Relaxed structures: ScNiGa5

In ScNiGa5, every Ni atom was replaced by Rh or Pd. Each began in the structure of ScNiGa5, and the atoms and the lattice relaxed within its symmetry.

ScNiGa5 (P4/mmm), relaxed in LDA (VASP):
{"group": "P4/mmm", "cell": {"a": 4.07, "c": 6.422}, "sites": [["Ga", "1c", 0.5, 0.5, 0], ["Ga", "4i", 0, 0.5, 0.2986], ["Ni", "1b", 0, 0, 0.5], ["Sc", "1a", 0, 0, 0]]}

ScNiGa5 (P4/mmm), relaxed in MS1 (VASP):
{"group": "P4/mmm", "cell": {"a": 4.14, "c": 6.525}, "sites": [["Ga", "1c", 0.5, 0.5, 0], ["Ga", "4i", 0, 0.5, 0.3003], ["Ni", "1b", 0, 0, 0.5], ["Sc", "1a", 0, 0, 0]]}

ScNiGa5 (P4/mmm), relaxed in MS2 (GPAW):
{"group": "P4/mmm", "cell": {"a": 4.124, "c": 6.528}, "sites": [["Ga", "1c", 0.5, 0.5, 0], ["Ga", "4i", 0, 0.5, 0.2998], ["Ni", "1b", 0, 0, 0.5], ["Sc", "1a", 0, 0, 0]]}

ScRhGa5 (P4/mmm), relaxed in LDA (VASP):
{"group": "P4/mmm", "cell": {"a": 4.137, "c": 6.56}, "sites": [["Ga", "1c", 0.5, 0.5, 0], ["Ga", "4i", 0, 0.5, 0.2922], ["Rh", "1b", 0, 0, 0.5], ["Sc", "1a", 0, 0, 0]]}

ScRhGa5 (P4/mmm), relaxed in MS2 (GPAW):
{"group": "P4/mmm", "cell": {"a": 4.192, "c": 6.644}, "sites": [["Ga", "1c", 0.5, 0.5, 0], ["Ga", "4i", 0, 0.5, 0.2942], ["Rh", "1b", 0, 0, 0.5], ["Sc", "1a", 0, 0, 0]]}

ScPdGa5 (P4/mmm), relaxed in LDA (VASP):
{"group": "P4/mmm", "cell": {"a": 4.194, "c": 6.513}, "sites": [["Ga", "1c", 0.5, 0.5, 0], ["Ga", "4i", 0, 0.5, 0.286], ["Pd", "1b", 0, 0, 0.5], ["Sc", "1a", 0, 0, 0]]}

ScPdGa5 (P4/mmm), relaxed in MS1 (VASP):
{"group": "P4/mmm", "cell": {"a": 4.271, "c": 6.562}, "sites": [["Ga", "1c", 0.5, 0.5, 0], ["Ga", "4i", 0, 0.5, 0.2877], ["Pd", "1b", 0, 0, 0.5], ["Sc", "1a", 0, 0, 0]]}

ScPdGa5 (P4/mmm), relaxed in MS2 (GPAW):
{"group": "P4/mmm", "cell": {"a": 4.249, "c": 6.595}, "sites": [["Ga", "1c", 0.5, 0.5, 0], ["Ga", "4i", 0, 0.5, 0.2881], ["Pd", "1b", 0, 0, 0.5], ["Sc", "1a", 0, 0, 0]]}

ScPdGa5 (P4/mmm), relaxed in HSE06 (our DFT code):
{"group": "P4/mmm", "cell": {"a": 4.281, "c": 6.627}, "sites": [["Ga", "1c", 0.5, 0.5, 0], ["Ga", "4i", 0, 0.5, 0.2887], ["Pd", "1b", 0, 0, 0.5], ["Sc", "1a", 0, 0, 0]]}
